Crystal record: Al3InN2P2 (R3m)

Al3InN2P2 was built from Al2NP (Cm; itself made from BN by substitution) by replacing 25% of the Al by In in an ordered pattern.

Structure relaxed by LDA in a DFT program. Relaxed separately: the machine-learned potential SevenNet-l3i5.

Computing times, on virtual CPUs of a shared Intel Xeon (Granite Rapids) server
Method | k-points | One run
LDA | 6×6×6 | 92 s on 1 CPU
SevenNet-l3i5 | n/a | under 1 s on 1 CPU
One run is the wall time to compute the 16-atom cell from scratch, at fixed geometry with those k-points, plus any analysis of its bands, orbitals and charges, which differs between methods.

The density of states is a broadened average over interpolated bands, and can be 20% or more from the value at the Fermi level itself. The formation energy's elemental references include orthorhombic P.

data_Al3InN2P2
_symmetry_space_group_name_H-M 'R3m'
_symmetry_Int_Tables_number 160
_cell_length_a 7.003
_cell_length_b 7.003
_cell_length_c 17.733
_cell_angle_alpha 90
_cell_angle_beta 90
_cell_angle_gamma 120
loop_
_atom_site_label
_atom_site_fract_x
_atom_site_fract_y
_atom_site_fract_z
N1 0.359 0.1795 0.0236
N2 0 0 0.3468
Al1 0.3337 0.1669 0.1295
In1 0 0 0.4681
Al2 0.168 0.3361 0.326
In2 0 0 0.9879
P1 0.1559 0.3117 0.1932
P2 0 0 0.8504

At 0 K, SevenNet-l3i5 finds no imaginary vibration at the zone centre. Its LDA energy of mixing from Al2NP and In2NP in the R3m structure is +10 meV/atom.

Formation energy (eV/atom): LDA gives −0.584, SevenNet-l3i5 gives −0.500
Volume per atom (Å³): LDA gives 15.69, SevenNet-l3i5 gives 16.24
Bulk modulus (GPa): SevenNet-l3i5 gives 89
Density of states within 0.4 eV of E_F (states/eV per atom): LDA gives 0.09

It has no band gap in LDA.